Relaxed structures: PbSi5Ge6

In PbSi5Ge6, every Pb atom was replaced by Zr, Hf or Ta. Each began in the structure of PbSi5Ge6, and the atoms and the lattice relaxed within its symmetry.

PbSi5Ge6 (C2), relaxed in PBE (GPAW):
{"group": "C2", "cell": {"a": 12.8, "b": 5.734, "c": 8.106, "beta": 108.38}, "sites": [["Ge", "4c", 0.0017, 0.3964, 0.2685], ["Ge", "4c", 0.1678, 0.9107, 0.5819], ["Ge", "4c", 0.1798, 0.9432, 0.0914], ["Pb", "2a", 0, 0.6689, 0], ["Si", "2b", 0, 0.6633, 0.5], ["Si", "4c", 0.1673, 0.1679, 0.8274], ["Si", "4c", 0.1688, 0.1657, 0.3407]]}

ZrSi5Ge6 (C2), relaxed in r2SCAN (our DFT code):
{"group": "C2", "cell": {"a": 12.671, "b": 5.705, "c": 7.929, "beta": 108.17}, "sites": [["Ge", "4c", 0.0018, 0.3931, 0.2629], ["Ge", "4c", 0.1675, 0.9101, 0.5813], ["Ge", "4c", 0.1802, 0.9422, 0.0919], ["Si", "2b", 0, 0.6626, 0.5], ["Si", "4c", 0.1678, 0.1677, 0.8277], ["Si", "4c", 0.1695, 0.1666, 0.3411], ["Zr", "2a", 0, 0.6779, 0]]}

ZrSi5Ge6 (C2), relaxed in PBE (CP2K):
{"group": "C2", "cell": {"a": 12.825, "b": 5.771, "c": 8.004, "beta": 108.1}, "sites": [["Ge", "4c", 0.002, 0.3936, 0.2609], ["Ge", "4c", 0.1673, 0.9099, 0.5811], ["Ge", "4c", 0.18, 0.9409, 0.0919], ["Si", "2b", 0, 0.6621, 0.5], ["Si", "4c", 0.1676, 0.1676, 0.8276], ["Si", "4c", 0.1698, 0.1668, 0.3412], ["Zr", "2a", 0, 0.6802, 0]]}

HfSi5Ge6 (C2), relaxed in PBE (GPAW):
{"group": "C2", "cell": {"a": 12.813, "b": 5.753, "c": 8.025, "beta": 108.2}, "sites": [["Ge", "4c", 0.0017, 0.3964, 0.2609], ["Ge", "4c", 0.1673, 0.9106, 0.5814], ["Ge", "4c", 0.1784, 0.9388, 0.0908], ["Hf", "2a", 0, 0.6766, 0], ["Si", "2b", 0, 0.663, 0.5], ["Si", "4c", 0.1676, 0.1675, 0.8279], ["Si", "4c", 0.1694, 0.1668, 0.3407]]}

HfSi5Ge6 (C2), relaxed in r2SCAN (our DFT code):
{"group": "C2", "cell": {"a": 12.656, "b": 5.686, "c": 7.94, "beta": 108.23}, "sites": [["Ge", "4c", 0.0017, 0.3959, 0.2622], ["Ge", "4c", 0.1675, 0.9108, 0.5815], ["Ge", "4c", 0.1786, 0.9398, 0.0909], ["Hf", "2a", 0, 0.6752, 0], ["Si", "2b", 0, 0.663, 0.5], ["Si", "4c", 0.1677, 0.1679, 0.828], ["Si", "4c", 0.1693, 0.1666, 0.3405]]}

TaSi5Ge6 (C2), relaxed in r2SCAN (our DFT code):
{"group": "C2", "cell": {"a": 12.566, "b": 5.646, "c": 7.906, "beta": 108.51}, "sites": [["Ge", "4c", 0.0012, 0.4047, 0.258], ["Ge", "4c", 0.1674, 0.9124, 0.5826], ["Ge", "4c", 0.1723, 0.9313, 0.0864], ["Si", "2b", 0, 0.6672, 0.5], ["Si", "4c", 0.1681, 0.1675, 0.8294], ["Si", "4c", 0.1682, 0.1654, 0.3384], ["Ta", "2a", 0, 0.6701, 0]]}

TaSi5Ge6 (C2), relaxed in PBE (CP2K):
{"group": "C2", "cell": {"a": 12.71, "b": 5.709, "c": 7.994, "beta": 108.47}, "sites": [["Ge", "4c", 0.0013, 0.4055, 0.2568], ["Ge", "4c", 0.1673, 0.9123, 0.5825], ["Ge", "4c", 0.1719, 0.9305, 0.0862], ["Si", "2b", 0, 0.6666, 0.5], ["Si", "4c", 0.168, 0.1676, 0.8295], ["Si", "4c", 0.1684, 0.1655, 0.3384], ["Ta", "2a", 0, 0.6706, 0]]}
